Relaxed structures: In2SeS

In In2SeS, every In atom was replaced by Al or Ga. Each began in the structure of In2SeS, and the atoms and the lattice relaxed within its symmetry.

In2SeS (P-6m2), relaxed in rev-vdW-DF2 (Quantum ESPRESSO):
{"group": "P-6m2", "cell": {"a": 3.972, "c": 16.625}, "sites": [["In", "2g", 0, 0, 0.4159], ["In", "2i", "2/3", "1/3", 0.0845], ["S", "2g", 0, 0, 0.1532], ["Se", "2i", "2/3", "1/3", 0.336]]}

Al2SeS (P-6m2), relaxed in rev-vdW-DF2 (Quantum ESPRESSO):
{"group": "P-6m2", "cell": {"a": 3.669, "c": 16.164}, "sites": [["Al", "2g", 0, 0, 0.4202], ["Al", "2i", "2/3", "1/3", 0.0799], ["S", "2g", 0, 0, 0.1431], ["Se", "2i", "2/3", "1/3", 0.3453]]}
